Relaxed structures from a DFT study of F on P's site in BP (F-43m)

They can include metastable forms and reference structures, such as a clean host or a free molecule. Learned potentials proposed many of the starting structures, and made any amorphous part.

A periodic cell (B27FP26, charge +2), relaxed in r2SCAN with forces of up to 0.26 eV/Å left:
54
Lattice="-6.8043 0 6.8043 0 6.8043 6.8043 -6.8043 6.8043 0" pbc="T T T"
B -2.271 2.27 0.015
B -4.533 4.533 0.015
B -2.271 0.017 2.27
B -4.531 2.273 2.277
B -6.787 4.534 2.27
B -2.267 4.541 2.294
B -0.067 2.384 2.381
B -4.44 6.764 2.357
P -3.403 3.404 3.404
P -5.688 5.69 3.398
P -7.925 7.919 3.403
B -4.534 0.011 4.535
B -6.792 2.269 4.536
B -2.271 2.286 4.548
B -9.062 4.546 4.544
B -4.522 4.536 4.547
B -0.019 4.533 4.539
B -2.271 6.785 4.539
B -6.792 6.816 4.556
B -4.529 9.077 4.56
P -5.692 3.403 5.684
P -7.93 5.677 5.67
P -3.407 5.676 5.674
P -10.202 7.915 5.681
P -5.662 7.946 5.678
P -7.932 10.202 5.675
B -0.207 6.594 6.591
B -4.445 2.353 6.768
B -2.272 4.532 6.791
B -6.796 4.555 6.816
B -9.052 6.811 6.815
B -4.532 6.812 6.816
B -6.796 9.075 6.816
P -7.925 3.407 7.913
P -10.202 5.686 7.914
P -5.664 5.681 7.942
P -7.926 7.944 7.942
P -3.402 7.946 7.939
P -5.662 10.206 7.939
P -10.185 10.225 7.973
P -7.945 12.467 7.964
F -12.244 8.116 8.134
B -4.53 4.558 9.081
B -6.796 6.811 9.081
B -9.048 9.078 9.083
P -7.931 5.677 10.202
P -5.664 7.944 10.204
P -10.184 7.973 10.224
P -12.438 10.225 10.223
P -7.926 10.216 10.209
P -10.196 12.485 10.209
P -7.947 7.97 12.463
P -10.195 10.218 12.476
P -12.442 12.465 12.463

A periodic cell (B27FP26), relaxed in r2SCAN with forces of up to 0.16 eV/Å left:
54
Lattice="-6.8043 0 6.8043 0 6.8043 6.8043 -6.8043 6.8043 0" pbc="T T T"
B -2.271 0.009 2.266
B -4.536 2.274 2.268
B -6.8 4.544 2.269
B -4.518 6.787 2.291
B -0.146 2.419 2.395
P -3.398 3.404 3.396
P -5.666 5.667 3.402
P -7.93 7.935 3.383
B -4.538 0.008 4.536
B -9.075 4.544 4.531
B -4.538 4.543 4.533
B -6.798 6.811 4.533
B -9.067 9.073 4.537
P -5.682 3.409 5.66
P -7.942 5.682 5.654
P -3.402 5.674 5.665
P -10.215 7.935 5.671
P -5.67 7.944 5.662
P -7.933 10.208 5.666
B -4.418 2.409 6.67
B -0.135 6.689 6.67
B -11.339 4.542 6.808
B -2.268 4.541 6.807
B -6.807 4.551 6.799
B -9.074 6.807 6.808
B -4.537 6.81 6.803
B -6.803 9.076 6.808
P -7.941 3.41 7.912
P -10.195 5.663 7.933
P -5.672 5.678 7.928
P -7.941 7.944 7.931
P -3.404 7.945 7.928
P -10.222 10.201 7.943
P -5.67 10.213 7.931
P -7.929 12.495 7.945
F -12.158 7.604 8.252
B -9.073 4.542 9.07
B -4.54 4.543 9.069
B -6.806 6.81 9.072
B -9.077 9.073 9.074
P -7.935 5.671 10.2
P -10.202 7.938 10.204
P -5.672 7.945 10.199
P -12.468 10.205 10.188
P -7.943 10.215 10.191
P -10.209 12.482 10.195
B -9.076 6.809 11.336
B -11.342 9.071 11.336
B -6.81 9.082 11.335
B -13.602 11.342 11.342
P -7.94 7.955 12.465
P -10.214 10.214 12.458
P -12.466 12.487 12.473
B -9.082 9.08 13.602

A periodic cell (B27FP26, charge +1, net moment 1 μB), relaxed in r2SCAN with forces of up to 0.21 eV/Å left:
54
Lattice="-6.8043 0 6.8043 0 6.8043 6.8043 -6.8043 6.8043 0" pbc="T T T"
B -4.531 4.535 0.007
B -2.275 0.012 2.263
B -4.536 2.273 2.269
B -6.795 4.536 2.272
B -2.273 4.545 2.277
B -4.535 6.804 2.277
B -0.172 2.446 2.436
P -3.403 3.404 3.396
P -5.67 5.669 3.401
P -7.94 7.923 3.4
B -2.267 2.281 4.54
B -9.072 4.54 4.533
B -4.531 4.545 4.532
B -0.006 4.54 4.539
B -6.794 6.807 4.541
B -2.273 6.802 4.531
B -4.535 9.067 4.54
P -5.692 3.412 5.657
P -7.941 5.678 5.657
P -3.405 5.677 5.665
P -10.2 7.92 5.662
P -5.67 7.942 5.666
P -7.931 10.205 5.67
B -4.373 2.438 6.636
B -0.164 6.643 6.635
B -2.268 4.541 6.795
B -6.803 4.553 6.804
B -9.067 6.804 6.812
B -4.537 6.81 6.805
B -6.8 9.073 6.81
B -2.279 9.076 6.803
P -7.942 3.41 7.905
P -10.2 5.668 7.93
P -5.672 5.68 7.929
P -7.938 7.941 7.932
P -3.406 7.945 7.929
P -5.668 10.21 7.932
P -10.205 10.212 7.953
P -7.938 12.478 7.954
F -12.184 7.634 8.24
B -4.542 4.549 9.067
B -6.805 6.809 9.073
B -9.069 9.068 9.075
P -7.935 5.675 10.2
P -10.203 7.943 10.203
P -5.671 7.943 10.196
P -12.454 10.214 10.204
P -7.94 10.212 10.191
P -10.206 12.48 10.195
B -4.538 6.812 11.333
B -6.805 9.076 11.33
P -7.944 7.964 12.46
P -10.209 10.213 12.461
P -12.451 12.473 12.465

A periodic cell (B64FP63), relaxed in r2SCAN:
128
Lattice="-9.0723 0 9.0723 0 9.0723 9.0723 -9.0723 9.0723 0" pbc="T T T"
B -4.537 4.538 0
B -6.801 6.805 0.006
B -2.27 0.003 2.267
B -4.536 2.268 2.268
B -6.803 4.535 2.27
B -9.066 6.805 2.271
B -4.527 6.796 2.272
B -6.766 9.034 2.304
B -0.145 2.414 2.396
P -3.398 3.398 3.401
P -5.667 5.666 3.405
P -7.931 7.921 3.419
P -10.2 10.198 3.393
B -4.537 0.001 4.536
B -6.804 2.268 4.536
B -9.073 4.537 4.535
B -4.534 4.532 4.538
B -11.341 6.806 4.536
B -6.8 6.796 4.545
B -2.264 6.803 4.538
B -9.066 9.07 4.535
B -4.528 9.069 4.544
B -11.343 11.336 4.539
B -6.801 11.335 4.535
P -5.671 3.398 5.674
P -7.94 5.669 5.67
P -3.399 5.667 5.673
P -10.207 7.939 5.669
P -5.667 7.935 5.674
P -12.475 10.203 5.67
P -7.936 10.205 5.67
P -10.203 12.47 5.668
B -6.806 0.003 6.802
B -11.341 4.538 6.804
B -6.809 4.541 6.8
B -13.609 6.805 6.804
B -9.072 6.806 6.803
B -4.534 6.803 6.809
B -11.34 9.072 6.804
B -6.803 9.072 6.805
B -13.606 11.336 6.803
B -9.071 11.339 6.805
B -4.538 11.341 6.803
B -11.338 13.606 6.807
B -6.804 13.609 6.804
P -7.95 3.4 7.94
P -10.207 5.671 7.937
P -5.671 5.666 7.941
P -12.475 7.939 7.937
P -7.938 7.938 7.939
P -3.398 7.939 7.941
P -14.751 10.197 7.944
P -10.206 10.206 7.938
P -5.67 10.206 7.939
P -12.476 12.471 7.941
P -7.938 12.474 7.938
P -10.203 14.744 7.941
B -6.676 2.414 8.927
B -0.145 8.945 8.927
B -9.073 4.541 9.072
B -11.342 6.806 9.072
B -6.804 6.805 9.072
B -13.609 9.07 9.079
B -9.073 9.073 9.072
B -4.536 9.073 9.073
B -11.34 11.339 9.074
B -6.805 11.341 9.073
B -2.272 11.342 9.072
B -13.605 13.611 9.077
B -9.071 13.608 9.074
B -11.343 15.874 9.078
P -10.204 3.4 10.196
P -12.474 5.67 10.205
P -7.939 5.671 10.206
P -14.724 7.92 10.213
P -10.206 7.938 10.206
P -5.671 7.938 10.206
P -12.474 10.205 10.208
P -7.938 10.206 10.206
P -3.403 10.207 10.206
P -14.751 12.469 10.215
P -10.206 12.474 10.206
P -5.67 12.473 10.206
P -12.475 14.742 10.211
P -7.936 14.742 10.208
P -10.201 17.018 10.215
F -16.675 9.86 10.536
B -11.346 4.542 11.335
B -6.806 4.539 11.339
B -9.072 6.805 11.341
B -4.537 6.805 11.341
B -11.339 9.071 11.342
B -6.804 9.073 11.341
B -13.609 11.335 11.343
B -9.072 11.341 11.34
B -11.34 13.609 11.341
P -10.203 5.666 12.472
P -12.47 7.935 12.477
P -7.938 7.938 12.474
P -14.727 10.2 12.489
P -10.206 10.206 12.474
P -5.67 10.206 12.474
P -17.002 12.468 12.465
P -12.475 12.475 12.473
P -7.938 12.473 12.474
P -14.743 14.743 12.474
P -10.207 14.743 12.473
P -12.475 17.011 12.474
B -6.805 6.805 13.608
B -9.072 9.073 13.608
B -11.341 11.341 13.607
B -18.14 13.61 13.611
B -13.61 13.609 13.608
P -10.203 7.94 14.746
P -12.474 10.208 14.742
P -7.939 10.207 14.741
P -14.744 12.475 14.741
P -10.208 12.476 14.742
P -17.008 14.742 14.742
P -12.475 14.743 14.741
P -14.743 17.011 14.742
B -11.345 9.077 15.872
B -9.073 11.342 15.873
B -18.14 15.875 15.875
P -10.204 10.219 17.013
P -12.475 12.475 17.009
P -14.744 14.743 17.009
P -17 17.02 17.017

A periodic cell (B64FP63, charge -1, net moment 1 μB), relaxed in r2SCAN with forces of up to 0.18 eV/Å left:
128
Lattice="-9.0723 0 9.0723 0 9.0723 9.0723 -9.0723 9.0723 0" pbc="T T T"
B -2.264 0.001 2.262
B -0.138 2.425 2.412
B -6.645 8.931 2.414
P -3.398 3.398 3.396
P -5.673 5.673 3.397
P -7.931 7.946 3.391
P -10.198 10.214 3.391
B -4.534 0.001 4.537
B -9.071 4.537 4.537
B -4.54 4.531 4.531
B -11.338 6.807 4.535
B -6.817 6.8 4.535
B -9.068 9.078 4.524
B -11.345 11.329 4.537
P -5.674 3.397 5.674
P -7.936 5.668 5.67
P -3.406 5.666 5.665
P -10.201 7.942 5.663
P -5.672 7.941 5.66
P -12.474 10.207 5.671
P -7.937 10.207 5.661
P -10.203 12.472 5.662
B -11.339 4.537 6.805
B -6.817 4.535 6.803
B -2.271 4.529 6.799
B -13.607 6.805 6.804
B -9.072 6.805 6.8
B -4.544 6.801 6.799
B -0.003 6.793 6.791
B -11.339 9.072 6.801
B -6.805 9.073 6.799
B -2.28 9.07 6.791
B -13.607 11.329 6.802
B -9.071 11.34 6.8
P -7.938 3.394 7.949
P -10.204 5.671 7.938
P -5.673 5.663 7.94
P -12.474 7.94 7.939
P -7.937 7.939 7.935
P -3.407 7.934 7.931
P -14.749 10.208 7.948
P -10.206 10.207 7.935
P -5.671 10.206 7.935
P -12.48 12.471 7.94
P -7.938 12.474 7.935
P -10.21 14.738 7.931
B -6.66 2.412 8.947
B -0.047 9.024 9.019
B -13.607 4.537 9.071
B -9.072 4.534 9.072
B -11.341 6.804 9.071
B -6.805 6.804 9.071
B -2.276 6.796 9.067
B -13.611 9.074 9.072
B -9.072 9.072 9.069
B -4.537 9.071 9.069
B -11.34 11.339 9.071
B -6.804 11.341 9.07
B -13.602 13.614 9.085
B -9.073 13.608 9.069
F -17.359 9.865 9.8
P -10.202 3.402 10.208
P -12.474 5.67 10.205
P -7.937 5.668 10.205
P -14.741 7.941 10.208
P -10.206 7.938 10.205
P -5.67 7.937 10.206
P -12.477 10.208 10.206
P -7.939 10.206 10.205
P -3.4 10.205 10.202
P -14.745 12.473 10.21
P -10.207 12.474 10.205
P -5.67 12.474 10.205
P -12.472 14.744 10.206
P -7.939 14.744 10.202
P -10.225 16.992 10.199
B -11.346 4.54 11.324
B -6.803 4.537 11.341
B -13.604 6.798 11.324
B -9.072 6.804 11.338
B -4.532 6.807 11.341
B -11.341 9.073 11.338
B -6.804 9.073 11.34
B -13.608 11.343 11.34
B -9.072 11.341 11.34
B -4.536 11.338 11.337
B -11.337 13.611 11.342
B -6.806 13.608 11.338
B -9.072 15.88 11.334
P -10.204 5.664 12.469
P -12.48 7.94 12.469
P -7.938 7.937 12.474
P -14.743 10.206 12.468
P -10.207 10.206 12.474
P -5.67 10.206 12.475
P -17.013 12.475 12.468
P -12.473 12.474 12.473
P -7.938 12.474 12.474
P -14.743 14.743 12.473
P -10.2 14.745 12.474
P -12.471 17.016 12.474
B -11.343 6.801 13.598
B -13.601 9.088 13.611
B -9.073 9.071 13.607
B -15.878 11.341 13.599
B -11.338 11.343 13.61
B -6.806 11.338 13.609
B -18.13 13.617 13.613
B -13.607 13.609 13.607
B -15.874 15.879 13.61
P -10.212 7.933 14.736
P -12.473 10.206 14.741
P -7.941 10.204 14.744
P -14.744 12.472 14.737
P -10.202 12.476 14.744
P -17.01 14.744 14.742
P -12.472 14.743 14.741
P -14.741 17.015 14.744
B -6.809 9.071 15.88
B -13.606 11.342 15.875
B -9.075 11.336 15.88
B -15.874 13.61 15.875
P -10.231 10.197 16.986
P -12.473 12.475 17.012
P -14.741 14.744 17.012
P -17.018 16.985 16.985
B -11.337 11.338 18.141
B -15.879 15.88 18.142

A periodic cell (B64FP63, charge +1, net moment 1 μB), relaxed in r2SCAN:
128
Lattice="-9.0723 0 9.0723 0 9.0723 9.0723 -9.0723 9.0723 0" pbc="T T T"
B -4.536 4.534 0.003
B -6.8 6.797 0.006
B -4.539 2.269 2.269
B -6.803 4.535 2.271
B -2.278 4.545 2.274
B -9.065 6.796 2.271
B -4.532 6.8 2.272
B -6.784 9.049 2.287
B -0.176 2.444 2.443
P -3.404 3.401 3.402
P -5.669 5.67 3.403
P -7.938 7.923 3.415
P -10.212 10.189 3.41
B -4.537 0.001 4.535
B -6.802 2.27 4.535
B -2.278 2.273 4.546
B -9.069 4.535 4.536
B -4.535 4.539 4.536
B -0.006 4.546 4.546
B -11.34 6.802 4.537
B -6.799 6.799 4.542
B -2.27 6.804 4.536
B -9.066 9.068 4.542
B -4.532 9.068 4.539
B -6.803 11.333 4.542
P -5.668 3.402 5.668
P -7.94 5.671 5.67
P -3.402 5.671 5.673
P -10.208 7.936 5.672
P -5.67 7.939 5.671
P -12.474 10.2 5.672
P -7.939 10.205 5.675
P -10.205 12.472 5.673
B -4.526 2.275 6.795
B -11.339 4.534 6.806
B -6.798 4.546 6.795
B -2.267 4.537 6.804
B -13.609 6.803 6.806
B -9.07 6.805 6.805
B -4.537 6.807 6.804
B -0.006 6.795 6.795
B -11.339 9.071 6.806
B -6.803 9.072 6.806
B -2.277 9.066 6.795
B -9.072 11.34 6.808
B -4.538 11.338 6.805
B -6.804 13.606 6.805
P -7.956 3.407 7.934
P -10.207 5.672 7.937
P -5.67 5.672 7.94
P -12.472 7.935 7.937
P -7.939 7.94 7.94
P -3.403 7.938 7.94
P -14.735 10.188 7.932
P -10.207 10.205 7.94
P -5.672 10.206 7.94
P -12.471 12.473 7.939
P -7.938 12.474 7.94
P -10.204 14.74 7.94
B -6.628 2.446 8.894
B -0.177 8.895 8.895
B -9.069 4.546 9.076
B -4.526 4.546 9.066
B -11.339 6.804 9.075
B -6.803 6.808 9.071
B -2.278 6.793 9.066
B -13.602 9.069 9.078
B -9.072 9.074 9.073
B -4.539 9.071 9.072
B -11.338 11.341 9.073
B -6.805 11.34 9.073
B -2.277 11.337 9.078
B -9.072 13.607 9.074
P -10.21 3.407 10.19
P -12.476 5.671 10.205
P -7.938 5.679 10.207
P -14.73 7.925 10.205
P -10.206 7.94 10.206
P -5.671 7.939 10.208
P -12.469 10.204 10.206
P -7.938 10.206 10.207
P -3.409 10.205 10.207
P -14.735 12.482 10.224
P -10.206 12.474 10.208
P -5.672 12.474 10.207
P -12.474 14.741 10.214
P -7.936 14.738 10.207
P -10.213 17.002 10.225
F -16.705 9.88 10.514
B -6.808 4.546 11.337
B -9.074 6.808 11.341
B -4.538 6.805 11.34
B -11.339 9.071 11.342
B -6.805 9.073 11.341
B -2.277 9.076 11.338
B -13.602 11.333 11.342
B -9.072 11.34 11.34
B -11.339 13.607 11.342
P -10.205 5.672 12.474
P -12.474 7.937 12.475
P -7.938 7.94 12.474
P -14.731 10.207 12.484
P -10.204 10.206 12.473
P -5.671 10.205 12.475
P -16.994 12.481 12.481
P -12.473 12.474 12.476
P -7.938 12.473 12.473
P -14.74 14.743 12.477
P -10.207 14.739 12.477
P -12.476 17.007 12.478
B -6.806 6.805 13.607
B -9.074 9.071 13.607
B -11.339 11.338 13.607
B -13.608 13.607 13.609
P -10.206 7.937 14.741
P -12.476 10.209 14.741
P -7.937 10.205 14.734
P -14.741 12.474 14.743
P -10.207 12.474 14.74
P -17.004 14.741 14.743
P -12.474 14.74 14.744
P -14.74 17.007 14.74
B -6.806 9.076 15.867
B -9.067 11.337 15.866
P -10.209 10.226 17.007
P -12.477 12.474 17.009
P -14.741 14.738 17.01
P -16.991 17.004 17.004

A periodic cell (B27FP26, charge +1, net moment 1 μB), relaxed in HSE06:
54
Lattice="-6.8043 0 6.8043 0 6.8043 6.8043 -6.8043 6.8043 0" pbc="T T T"
B -4.532 4.534 0.008
B -4.536 2.273 2.268
B -6.796 4.533 2.27
B -2.275 4.548 2.278
B -4.53 6.799 2.283
B -0.179 2.452 2.443
P -3.403 3.405 3.394
P -5.674 5.668 3.401
P -7.942 7.92 3.403
B -2.267 2.282 4.538
B -9.072 4.541 4.533
B -4.529 4.549 4.528
B -0.008 4.54 4.537
B -6.795 6.806 4.544
B -2.277 6.801 4.527
B -4.534 9.068 4.543
P -5.688 3.418 5.65
P -7.941 5.675 5.66
P -3.405 5.677 5.664
P -10.198 7.921 5.659
P -5.669 7.942 5.667
P -7.932 10.206 5.668
B -4.369 2.443 6.63
B -0.169 6.639 6.63
B -2.268 4.541 6.793
B -6.799 4.55 6.806
B -9.066 6.805 6.812
B -4.536 6.809 6.804
B -6.802 9.074 6.807
B -2.277 9.072 6.806
P -7.947 3.416 7.907
P -10.2 5.669 7.929
P -5.671 5.681 7.929
P -7.935 7.942 7.931
P -3.408 7.944 7.93
P -5.669 10.207 7.931
P -10.202 10.213 7.953
P -7.94 12.475 7.954
F -12.179 7.63 8.254
B -4.542 4.549 9.065
B -6.804 6.809 9.072
B -2.275 6.815 9.065
B -9.066 9.07 9.074
P -7.935 5.676 10.198
P -10.202 7.947 10.202
P -5.67 7.943 10.194
P -12.452 10.216 10.208
P -7.938 10.211 10.197
P -10.207 12.48 10.197
B -4.54 6.814 11.333
B -6.801 9.073 11.332
P -7.95 7.96 12.454
P -10.206 10.213 12.464
P -12.452 12.47 12.463

A periodic cell (B27FP26), relaxed in HSE06:
54
Lattice="-6.8043 0 6.8043 0 6.8043 6.8043 -6.8043 6.8043 0" pbc="T T T"
B -2.27 0.009 2.263
B -4.537 2.274 2.266
B -6.801 4.544 2.27
B -4.511 6.78 2.3
B -0.148 2.421 2.398
P -3.4 3.404 3.394
P -5.666 5.664 3.405
P -7.932 7.933 3.384
B -4.54 0.009 4.535
B -6.808 2.276 4.532
B -2.264 2.271 4.536
B -9.075 4.545 4.531
B -4.537 4.543 4.532
B -6.799 6.809 4.534
B -4.538 9.072 4.534
P -5.68 3.411 5.658
P -7.943 5.682 5.658
P -3.403 5.675 5.663
P -10.215 7.936 5.669
P -5.671 7.943 5.662
P -7.934 10.208 5.665
B -4.416 2.411 6.667
B -0.138 6.687 6.666
B -11.34 4.543 6.808
B -6.806 4.549 6.8
B -2.268 4.542 6.803
B -9.076 6.808 6.809
B -4.537 6.81 6.802
B -6.803 9.077 6.806
P -7.943 3.411 7.915
P -10.194 5.662 7.934
P -5.672 5.678 7.927
P -7.941 7.944 7.93
P -3.405 7.945 7.928
P -10.221 10.202 7.942
P -5.671 10.213 7.931
P -7.928 12.494 7.943
F -12.15 7.596 8.267
B -9.073 4.542 9.071
B -4.541 4.544 9.067
B -6.806 6.811 9.07
B -9.076 9.074 9.072
P -7.935 5.673 10.198
P -10.2 7.942 10.206
P -5.673 7.946 10.197
P -12.466 10.207 10.19
P -7.943 10.215 10.192
P -10.209 12.483 10.194
B -6.8 4.539 11.34
B -9.077 6.809 11.335
P -7.943 7.954 12.461
P -10.212 10.215 12.461
P -12.467 12.486 12.472
B -9.079 9.078 13.604

A periodic cell (B27FP26, charge -1, net moment 1 μB), relaxed in HSE06:
54
Lattice="-6.8043 0 6.8043 0 6.8043 6.8043 -6.8043 6.8043 0" pbc="T T T"
B -4.533 2.271 2.273
B -6.796 4.551 2.277
B -9.058 6.812 2.276
B -0.123 2.415 2.416
B -4.387 6.678 2.42
P -3.4 3.405 3.399
P -5.655 5.689 3.397
P -7.917 7.951 3.394
B -9.062 4.546 4.549
B -4.547 4.54 4.543
B -6.794 6.814 4.542
B -9.068 9.062 4.543
B -6.801 2.269 4.555
B -11.339 6.807 4.555
P -5.664 3.399 5.684
P -7.928 5.681 5.676
P -3.397 5.675 5.665
P -10.211 7.944 5.686
P -5.662 7.946 5.667
P -7.932 10.211 5.665
B -4.397 2.408 6.704
B -9.058 2.271 6.814
B -11.337 4.549 6.813
B -6.796 4.538 6.819
B -9.072 6.812 6.819
B -4.53 6.809 6.811
B -0.02 6.78 6.771
B -6.798 9.078 6.811
B -9.061 11.351 6.819
F -12.773 7.617 7.526
P -5.661 5.675 7.941
P -7.934 7.947 7.94
P -3.392 7.941 7.937
P -10.2 10.212 7.947
P -5.667 10.216 7.937
P -7.932 12.479 7.936
P -7.925 3.403 7.951
P -10.206 5.682 7.951
B -9.071 4.538 9.057
B -6.798 6.811 9.083
B -9.064 9.082 9.087
B -11.33 11.348 9.086
P -7.937 5.67 10.198
P -10.207 7.941 10.2
P -5.664 7.944 10.212
P -12.47 10.204 10.198
P -7.925 10.217 10.211
P -10.195 12.488 10.211
B -9.069 6.817 11.341
B -11.331 9.081 11.348
B -13.594 11.34 11.338
P -7.949 7.935 12.461
P -10.197 10.214 12.48
P -12.478 12.459 12.457

A periodic cell (B27FP26, charge +2), relaxed in HSE06:
54
Lattice="-6.8043 0 6.8043 0 6.8043 6.8043 -6.8043 6.8043 0" pbc="T T T"
B -2.273 2.27 0.018
B -4.532 4.531 0.018
B -2.271 0.019 2.27
B -4.528 2.276 2.279
B -6.786 4.534 2.27
B -2.265 4.545 2.296
B -0.074 2.387 2.385
B -4.442 6.761 2.354
P -3.399 3.406 3.403
P -5.687 5.685 3.402
P -7.93 7.92 3.409
B -4.535 0.014 4.535
B -6.79 2.268 4.536
B -9.061 4.546 4.543
B -4.519 4.537 4.548
B -0.017 4.533 4.539
B -2.272 6.785 4.538
B -2.27 2.288 4.551
B -6.791 6.817 4.556
B -4.529 9.076 4.563
P -5.692 3.407 5.68
P -7.93 5.676 5.669
P -3.405 5.677 5.675
P -10.198 7.915 5.678
P -5.662 7.945 5.68
P -7.93 10.204 5.676
B -0.214 6.587 6.583
B -4.447 2.351 6.766
B -2.274 4.53 6.791
B -6.794 4.556 6.818
B -9.051 6.812 6.817
B -4.531 6.812 6.816
B -6.795 9.076 6.816
P -7.93 3.412 7.914
P -10.198 5.682 7.915
P -5.663 5.685 7.941
P -7.924 7.944 7.941
P -3.404 7.947 7.94
P -5.662 10.205 7.939
P -10.185 10.225 7.974
P -7.951 12.461 7.966
F -12.246 8.105 8.129
B -4.531 4.559 9.081
B -6.797 6.811 9.082
B -9.048 9.076 9.083
P -7.929 5.678 10.204
P -5.663 7.945 10.2
P -10.185 7.972 10.224
P -12.436 10.226 10.225
P -7.925 10.216 10.209
P -10.196 12.486 10.209
P -7.953 7.974 12.457
P -10.193 10.219 12.475
P -12.437 12.459 12.457

A periodic cell (B27FP26, charge -2, net moment 2 μB), relaxed in HSE06:
54
Lattice="-6.8043 0 6.8043 0 6.8043 6.8043 -6.8043 6.8043 0" pbc="T T T"
B -4.532 2.272 2.278
B -6.794 4.556 2.278
B -9.053 6.814 2.278
B -0.108 2.4 2.414
B -4.402 6.697 2.417
P -3.397 3.407 3.398
P -5.647 5.696 3.394
P -7.912 7.961 3.392
B -4.564 4.535 4.538
B -6.797 6.813 4.542
B -9.074 9.043 4.538
B -6.797 2.271 4.564
B -9.06 4.547 4.551
B -11.338 6.809 4.561
P -5.65 3.395 5.695
P -7.927 5.683 5.68
P -3.4 5.668 5.662
P -5.661 7.947 5.67
P -10.216 7.955 5.695
P -7.939 10.207 5.661
B -4.381 2.424 6.705
B -9.054 2.271 6.816
B -6.797 4.53 6.823
B -11.339 4.552 6.815
B -9.079 6.813 6.823
B -4.527 6.807 6.811
B -0.023 6.774 6.763
B -6.802 9.08 6.811
B -9.056 11.356 6.827
F -12.771 7.61 7.497
P -5.658 5.669 7.942
P -7.938 7.949 7.943
P -3.393 7.942 7.938
P -10.202 10.211 7.934
P -5.668 10.214 7.938
P -7.926 12.486 7.936
P -7.917 3.394 7.965
P -10.216 5.691 7.962
B -9.072 4.538 9.048
B -6.798 6.809 9.08
B -9.069 9.089 9.089
B -11.323 11.343 9.089
P -7.939 5.668 10.197
P -10.215 7.939 10.194
P -5.668 7.941 10.213
P -12.476 10.194 10.192
P -7.921 10.219 10.212
P -10.193 12.49 10.212
B -9.076 6.819 11.338
B -11.328 9.084 11.349
B -13.592 11.333 11.334
P -7.95 7.934 12.456
P -10.197 10.214 12.485
P -12.478 12.457 12.451

A periodic cell (B27FP26, charge +1, net moment 1 μB), relaxed in DD-RSH-CAM:
54
Lattice="-6.8043 0 6.8043 0 6.8043 6.8043 -6.8043 6.8043 0" pbc="T T T"
B -4.531 4.535 0.009
B -4.535 2.273 2.268
B -6.794 4.535 2.271
B -2.275 4.549 2.276
B -4.534 6.803 2.28
B -0.185 2.459 2.45
P -3.403 3.406 3.393
P -5.668 5.668 3.4
P -7.942 7.918 3.403
B -2.267 2.283 4.538
B -9.072 4.54 4.533
B -4.532 4.547 4.529
B -0.007 4.541 4.538
B -6.792 6.804 4.542
B -2.275 6.803 4.528
B -4.533 9.065 4.541
P -5.689 3.417 5.651
P -7.941 5.677 5.659
P -3.405 5.678 5.661
P -10.198 7.92 5.659
P -5.669 7.941 5.666
P -7.932 10.206 5.667
B -4.365 2.447 6.626
B -0.175 6.635 6.625
B -2.268 4.541 6.791
B -6.8 4.551 6.806
B -9.067 6.804 6.814
B -4.536 6.809 6.804
B -6.801 9.074 6.807
B -2.277 9.073 6.806
P -7.948 3.417 7.907
P -10.203 5.672 7.932
P -5.671 5.68 7.928
P -7.936 7.942 7.93
P -3.407 7.944 7.929
P -5.668 10.208 7.93
P -10.202 10.212 7.954
P -7.94 12.475 7.955
F -12.171 7.623 8.273
B -4.543 4.548 9.065
B -6.804 6.809 9.072
B -2.275 6.816 9.065
B -9.068 9.067 9.075
P -7.936 5.676 10.197
P -10.202 7.941 10.202
P -5.67 7.944 10.193
P -12.451 10.215 10.208
P -7.94 10.211 10.194
P -10.206 12.478 10.197
B -4.541 6.814 11.332
B -6.801 9.074 11.331
P -7.949 7.963 12.454
P -10.208 10.213 12.462
P -12.451 12.471 12.462

A periodic cell (B27FP26), relaxed in DD-RSH-CAM:
54
Lattice="-6.8043 0 6.8043 0 6.8043 6.8043 -6.8043 6.8043 0" pbc="T T T"
B -2.271 0.011 2.262
B -4.536 2.275 2.267
B -6.797 4.546 2.269
B -4.516 6.785 2.298
B -0.156 2.43 2.404
P -3.399 3.406 3.395
P -5.66 5.662 3.407
P -7.929 7.932 3.382
B -4.541 0.011 4.534
B -4.54 4.541 4.535
B -6.795 6.809 4.532
B -9.069 9.074 4.536
P -5.684 3.411 5.658
P -7.944 5.685 5.654
P -3.402 5.674 5.661
P -10.218 7.935 5.67
P -5.67 7.945 5.661
P -7.934 10.208 5.663
B -4.415 2.417 6.66
B -0.146 6.681 6.656
B -11.34 4.546 6.811
B -2.267 4.541 6.802
B -6.806 4.551 6.799
B -9.077 6.809 6.81
B -4.537 6.809 6.801
B -6.805 9.076 6.806
P -7.943 3.412 7.913
P -10.195 5.665 7.94
P -5.672 5.678 7.927
P -7.942 7.944 7.93
P -3.404 7.946 7.926
P -10.223 10.201 7.942
P -5.671 10.213 7.929
P -7.927 12.497 7.944
F -12.128 7.574 8.302
B -9.073 4.541 9.067
B -4.541 4.544 9.066
B -6.807 6.81 9.071
B -9.079 9.072 9.074
P -7.937 5.672 10.198
P -10.197 7.933 10.207
P -5.673 7.947 10.196
P -12.465 10.206 10.189
P -7.944 10.218 10.187
P -10.209 12.482 10.193
B -9.074 6.811 11.338
B -11.341 9.069 11.334
B -6.809 9.082 11.333
B -13.605 11.343 11.341
B -9.077 11.349 11.335
P -7.942 7.957 12.462
P -10.217 10.217 12.459
P -12.466 12.489 12.471
B -9.081 9.08 13.604
